Relaxed structures: CdTe

Films of CdTe with (10-10) faces were cut to different thicknesses. Each has the bulk's composition, and bare surfaces. The in-plane lattice was held at the bulk's, and all atoms relaxed.

The (10-10) surface of CdTe (P63mc), 15.9 Å film, relaxed in PBEsol (VASP):
16
Lattice="4.5849 0 0 0 7.5195 0 0 0 26.2369" pbc="T T F"
Te 2.292 6.695 6.226
Cd 2.292 4.172 7.193
Cd 0 7.35 7.694
Te 0 2.738 7.854
Te 0 6.523 10.406
Cd 0 3.7 10.519
Cd 2.292 7.454 11.739
Te 2.292 2.755 11.84
Te 2.292 6.514 14.397
Cd 2.292 3.694 14.498
Cd 0 7.46 15.718
Te 0 2.762 15.831
Te 0 6.496 18.383
Cd 0 3.589 18.543
Cd 2.292 0.411 19.043
Te 2.292 2.934 20.011
